Relaxed structures: MgZn3Si2O8

One point defect at a time was put into MgZn3Si2O8: Si vacancy; Mg-on-Zn antisite (site 1 of 2); Zn vacancy (site 2 of 2). The perfect cell has 28 atoms. Its lattice was held, and the atoms relaxed.

MgZn3Si2O8 (C2), relaxed in r2SCAN (VASP):
{"group": "C2", "cell": {"a": 9.558, "b": 6.962, "c": 6.477, "beta": 132.5}, "sites": [["Mg", "2b", 0, 0.5913, 0.5], ["O", "4c", 0.0566, 0.2391, 0.8191], ["O", "4c", 0.0582, 0.7611, 0.7906], ["O", "4c", 0.2359, 0.5558, 0.2541], ["O", "4c", 0.2378, 0.4453, 0.7207], ["Si", "4c", 0.2482, 0.7508, 0.1248], ["Zn", "2a", 0, 0.4059, 0], ["Zn", "4c", 0.0914, 0.9993, 0.3418]]}

MgZn3Si2O8 (C2), relaxed in PBEsol (VASP):
{"group": "C2", "cell": {"a": 9.559, "b": 6.959, "c": 6.471, "beta": 132.29}, "sites": [["Mg", "2b", 0, 0.5895, 0.5], ["O", "4c", 0.0552, 0.2399, 0.8163], ["O", "4c", 0.0576, 0.7613, 0.7895], ["O", "4c", 0.2352, 0.5541, 0.254], ["O", "4c", 0.2394, 0.4468, 0.7215], ["Si", "4c", 0.2473, 0.7509, 0.1245], ["Zn", "2a", 0, 0.4054, 0], ["Zn", "4c", 0.0907, 0.9995, 0.3421]]}

A neutral Si vacancy in MgZn3Si2O8 (C2), 28-atom cell, spin-polarized, relaxed in r2SCAN (VASP):
27
Lattice="4.3874 0 -4.765 0 -6.9616 0 -5.1702 0 -4.7872" pbc="T T T"
O 0.421 -3.12 -8.364
O 0.433 -0.344 -8.336
Zn -1.496 -0.066 -8.014
Mg -2.99 -3.092 -7.083
Mg 1.763 -6.558 -7.045
Zn 0.379 -3.422 -6.396
O -1.733 -6.871 -6.091
O -3.984 -4.984 -6.002
O 1.04 -5.208 -5.786
O -1.471 -3.514 -5.839
O -3.641 -1.692 -5.824
O 0.989 -1.622 -5.729
Si 2.592 -1.736 -5.34
Zn 4.324 -4.07 -4.783
Zn -0.464 -0.536 -4.757
Si 1.404 -5.214 -4.19
Si -3.347 -1.724 -4.217
O 3.021 -5.207 -3.82
O -1.744 -1.732 -3.83
O 2.89 -1.816 -3.737
O 0.783 -6.591 -3.552
O -1.634 -5.385 -3.544
O 0.813 -3.848 -3.514
Zn -1.125 -3.535 -3.293
Zn 0.781 -6.904 -1.583
O -1.227 -3.099 -1.278
O -1.142 -0.357 -1.174

A neutral Si vacancy in MgZn3Si2O8 (C2), 28-atom cell, spin-polarized, relaxed in PBEsol (VASP):
27
Lattice="4.3767 0 -4.7659 0 -6.9591 0 -5.1824 0 -4.8109" pbc="T T T"
O 0.36 -3.128 -8.37
O 0.406 -0.338 -8.314
Zn -1.524 -0.082 -7.984
Mg 1.785 -6.526 -7.081
Mg -2.975 -3.128 -7.052
Zn 0.305 -3.394 -6.385
O -1.861 -6.904 -6.092
O -3.962 -4.939 -6.086
O 1.05 -5.171 -5.819
O -3.673 -1.672 -5.835
O -1.493 -3.503 -5.731
O 0.966 -1.613 -5.734
Si 2.586 -1.737 -5.351
Zn -0.531 -0.493 -4.793
Si 1.413 -5.204 -4.214
Si -3.378 -1.726 -4.211
O 3.036 -5.226 -3.835
O -1.759 -1.747 -3.832
O 2.883 -1.817 -3.733
O 0.754 -6.587 -3.578
O -1.544 -5.457 -3.631
O 0.83 -3.829 -3.515
Zn -1.138 -3.584 -3.364
Zn 0.8 -6.846 -1.576
O -1.222 -3.11 -1.304
O -1.13 -0.351 -1.191
Zn -0.04 -4.103 -0.073

A neutral Mg-on-Zn antisite (site 1 of 2) in MgZn3Si2O8 (C2), 28-atom cell, relaxed in r2SCAN (VASP):
28
Lattice="4.3874 0 -4.765 0 -6.9616 0 -5.1702 0 -4.7872" pbc="T T T"
O 0.363 -3.097 -8.33
O 0.494 -0.383 -8.212
Zn -1.415 -0.003 -7.924
Zn 0.245 -3.483 -6.397
O -1.667 -3.858 -6.111
O -1.532 -6.575 -5.994
O 1.074 -5.158 -5.764
O -3.7 -1.669 -5.78
O -3.836 -5.291 -5.649
O 0.941 -1.803 -5.628
Si -2.214 -5.218 -5.387
Si 2.561 -1.737 -5.37
Mg -0.391 -0.65 -4.776
Si 1.432 -5.218 -4.165
Si -3.344 -1.737 -4.182
O 3.053 -5.291 -3.903
O -1.724 -1.803 -3.924
O -1.857 -5.158 -3.788
O 2.917 -1.669 -3.773
O 0.749 -6.575 -3.559
O 0.884 -3.858 -3.441
Zn -1.028 -3.483 -3.155
Mg -2.585 -6.324 -2.394
Mg 2.194 -2.847 -2.382
Zn 0.632 -0.003 -1.628
O -1.277 -0.383 -1.34
O -1.146 -3.097 -1.222
Zn 0 -4.13 0

A neutral Mg-on-Zn antisite (site 1 of 2) in MgZn3Si2O8 (C2), 28-atom cell, relaxed in PBEsol (VASP):
28
Lattice="4.3767 0 -4.7659 0 -6.9591 0 -5.1824 0 -4.8109" pbc="T T T"
O 0.336 -3.111 -8.346
O 0.463 -0.373 -8.231
Zn -1.443 -0.001 -7.949
Zn 0.237 -3.483 -6.411
O -1.672 -3.843 -6.125
O -1.549 -6.583 -6.018
O 1.053 -5.16 -5.776
O -3.718 -1.668 -5.803
O -3.853 -5.28 -5.683
O 0.93 -1.799 -5.655
Si -2.224 -5.214 -5.407
Si 2.557 -1.738 -5.379
Mg -0.403 -0.647 -4.788
Si 1.418 -5.214 -4.17
Si -3.363 -1.738 -4.198
O 3.047 -5.28 -3.893
O -1.736 -1.799 -3.922
O -1.859 -5.16 -3.8
O 2.913 -1.668 -3.773
O 0.743 -6.583 -3.559
O 0.867 -3.843 -3.452
Zn -1.043 -3.483 -3.166
Mg -2.591 -6.333 -2.405
Mg 2.188 -2.853 -2.383
Zn 0.638 -0.001 -1.628
O -1.269 -0.373 -1.346
O -1.142 -3.111 -1.231
Zn 0 -4.128 0

A neutral Zn vacancy (site 2 of 2) in MgZn3Si2O8 (C2), 28-atom cell, spin-polarized, relaxed in r2SCAN (VASP):
27
Lattice="4.3874 0 -4.765 0 -6.9616 0 -5.1702 0 -4.7872" pbc="T T T"
O 0.308 -3.057 -8.301
O 0.469 -0.341 -8.203
Zn -1.474 -0.029 -7.912
Zn 0.301 -3.501 -6.42
O -1.55 -3.876 -6.142
O -1.574 -6.602 -5.967
O 3.035 -0.373 -6.006
O 1.187 -5.122 -5.839
O -3.762 -5.004 -5.779
O -3.713 -1.814 -5.735
O 0.921 -1.866 -5.579
Si -2.196 -5.19 -5.404
Si 2.548 -1.744 -5.303
Zn -0.412 -0.693 -4.746
Si 1.443 -5.221 -4.224
Si -3.39 -1.702 -4.162
O 3.053 -5.269 -3.875
O -1.867 -5.114 -3.804
O -1.763 -1.773 -3.843
O 0.758 -6.588 -3.696
O 2.894 -1.721 -3.711
O 0.854 -3.867 -3.521
Zn -1.022 -3.474 -3.136
Mg -2.502 -6.346 -2.439
Mg 2.158 -2.95 -2.345
O -1.137 -3.072 -1.208
Zn 0.01 -4.188 -0.011

A neutral Zn vacancy (site 2 of 2) in MgZn3Si2O8 (C2), 28-atom cell, spin-polarized, relaxed in PBEsol (VASP):
27
Lattice="4.3767 0 -4.7659 0 -6.9591 0 -5.1824 0 -4.8109" pbc="T T T"
O 0.288 -3.077 -8.311
O 0.443 -0.351 -8.207
Zn -1.493 -0.025 -7.943
Zn 0.28 -3.493 -6.43
O -1.575 -3.864 -6.165
O -1.569 -6.602 -5.996
O 3.023 -0.368 -6.021
O 1.162 -5.108 -5.852
O -3.789 -5.027 -5.794
O -3.72 -1.796 -5.767
O 0.905 -1.867 -5.577
Si -2.211 -5.192 -5.423
Si 2.551 -1.74 -5.315
Zn -0.421 -0.671 -4.753
Si 1.429 -5.223 -4.232
Si -3.41 -1.711 -4.194
O 3.051 -5.263 -3.873
O -1.768 -1.778 -3.867
O -1.869 -5.116 -3.817
O 0.749 -6.593 -3.69
O 2.909 -1.722 -3.716
O 0.841 -3.856 -3.52
Zn -1.037 -3.472 -3.146
Mg -2.511 -6.35 -2.443
Mg 2.146 -2.931 -2.347
O -1.143 -3.095 -1.216
Zn 0.013 -4.175 -0.014
